Zn5S3Te2 (R3m)

The starting structure is that of ZnS (F-43m), with 2/5 of the S replaced by Te in one ordered arrangement.

How was it computed?
We optimised the atoms and lattice with plane-wave PBEsol in Quantum ESPRESSO, keeping the symmetry. For comparison we relaxed it with the machine-learned potential PET-MAD-S 1.6.

Computing times, on virtual CPUs of a shared server
Method | k-points | One run
PBEsol (Quantum ESPRESSO) | 8×8×8 | 2.7 min on 16 CPUs
PET-MAD-S 1.6 | n/a | under 1 s on 1 CPU
One run is the wall time to compute the 10-atom cell from scratch, at fixed geometry with those k-points, plus any analysis of its bands, orbitals and charges, which differs between methods.

Spin-orbit coupling is left out of the properties listed below, though the crystal holds Te. The formation energy's elemental references include the S8 molecule.

Where are the atoms?
The crystal is trigonal (R3m). Its primitive cell in extended XYZ format, in Å:
10
Lattice="-1.9955 -3.4563 0 -1.9955 3.4563 0 1.9955 1.1521 -16.3156" pbc="T T T"
S 0 0 -2.458
S -1.996 -1.152 -5.449
S 0 2.304 -15.786
Zn 0 0 -0.133
Zn -1.996 -1.152 -3.124
Zn -1.996 1.152 -6.114
Zn 0 0 -9.813
Zn 0 2.304 -13.486
Te -1.996 1.152 -8.737
Te 0 0 -12.4

What does the calculation predict?
Property | Method and value
Band gap (eV) | PBEsol gives 0.15
Formation energy (eV/atom) | PBEsol gives −0.578, PET-MAD-S 1.6 gives −0.778
Volume per atom (Å³) | PBEsol gives 22.51, PET-MAD-S 1.6 gives 23.00
Bulk modulus (GPa) | PET-MAD-S 1.6 gives 60
Shear modulus (GPa) | PET-MAD-S 1.6 gives 30
Highest TO phonon at Γ (cm⁻¹) | PET-MAD-S 1.6 gives 329

The PBEsol gap is so narrow that the bands may be crossed or inverted. The force field Stillinger-Weber disagrees on the bulk modulus, giving 104 GPa.

What is known of its stability?
At 0 K, local-orbital LDA in the program CP2K finds no imaginary vibration at the zone centre.